Magnetic moments of V3CrO6 (C2)

The starting structure is that of CrVO3 (C2), with the Cr on one of its sites replaced by V.

VASP relaxed the atoms and the lattice in PBE+U, with PBE PAW potentials (O, V_pv, Cr_pv), a 520 eV cutoff, Gaussian smearing of 0.05 eV, U = 3.25 eV on V d, U = 3.7 eV on Cr d and 5×5×3 k-points along the computed cell's own vectors. r2SCAN was run once at that geometry, with no U, from the same starting spins. Its potential for Cr has the 3p shell in the core. The spins are collinear and spin–orbit coupling is left out, so no moment has an orbital part. An atom's moment is the part within a sphere round it, so the atoms' moments needn't add up to the cell's. In a test, such moments on V to Ni lay typically 0.2 to 0.4 μB from measured ordered moments. In a test, a search of spin orders like the one below ended with antiparallel spins for three in four known antiferromagnets, and with parallel ones for seven in eight ferromagnets.

Computing times, on virtual CPUs of a shared server
Method | k-points | Work | Runs | Total CPU time
PBE+U (VASP) | 5×5×3 | 1 cell of 20 atoms, relaxed | 7 | 4.5 h
r2SCAN (VASP) | 5×5×3 | 1 cell of 20 atoms, fixed geometry | 1 | 2.4 h
A total includes any relaxation, mostly from another method's geometry, and further runs for band edges, spin states, other properties or references, whose cells and meshes can differ.

The PBE+U formation energy is against the pure elements, each relaxed by the same method but with no U on V or Cr. It includes the fitted corrections of Wang et al. (2021) that the Materials Project uses: −0.687 eV for each O, −1.700 eV for each V and −1.999 eV for each Cr. In a test on known compounds, such values lay typically 0.05 eV per atom from measured enthalpies, and over 0.18 in one case of ten. It doesn't show whether the crystal is stable against other compounds.

The crystal is monoclinic (C2). Its 20-atom cell in extended XYZ format, in Å:
20
Lattice="4.9118 -2.5586 0.0171 4.9118 2.5586 0.0171 -2.6722 0 8.4381" pbc="T T T"
O 3.974 0.134 2.962
O 2.652 -2.432 7.183
O 4.912 0.346 0.017
O 0.452 0.916 6.31
O 5.771 1.139 5.067
O 2.194 1.139 0.843
O 4.499 -2.432 1.29
O 3.178 0.134 5.51
O 3.576 -2.167 4.236
O 6.699 0.916 2.162
O 1.38 1.139 3.405
O 4.957 1.139 7.629
V 4.013 1.925 5.917
V 3.139 1.925 2.555
V 5.795 -0.65 8.028
V 1.356 -0.65 0.444
V 5.347 -0.65 1.709
V 1.804 -0.65 6.764
Cr 2.259 -0.636 3.826
Cr 4.892 -0.636 4.646

Spin moments in μB, in the same order of atoms:
PBE+U: 0.00 0.00 0.00 0.00 0.00 0.00 0.00 0.00 0.00 0.00 0.00 0.00 1.85 −1.85 1.85 −1.85 1.85 −1.85 2.94 −2.94
r2SCAN: 0.00 0.00 0.00 −0.01 0.00 0.00 0.00 0.00 0.00 0.01 0.00 0.00 1.77 −1.77 1.74 −1.74 1.74 −1.74 2.87 −2.87

Net spin moment of the 20-atom cell: PBE+U gives 0.00 μB, r2SCAN gives 0.00 μB
Formation energy: PBE+U gives −2.481 eV/atom
Volume: PBE+U gives 10.62 Å³ per atom

In PBE+U the state given has antiparallel spins that cancel, and a gap at the computed k-points. Its spins started with sizes of 3 μB on V and 4 μB on Cr. The crystal was first relaxed from a start with parallel spins, and two other patterns of signs were then tried at that geometry. The lower lay 8 meV per atom of Cr or V below the first state, so it was relaxed in its turn and is the one given. The first had parallel spins, with a net moment of 18.00 μB for this cell. So small a difference leaves the true order open. The relaxation kept the symmetry of the atoms and their starting spins. Any distortions of under 0.02 Å were then averaged out.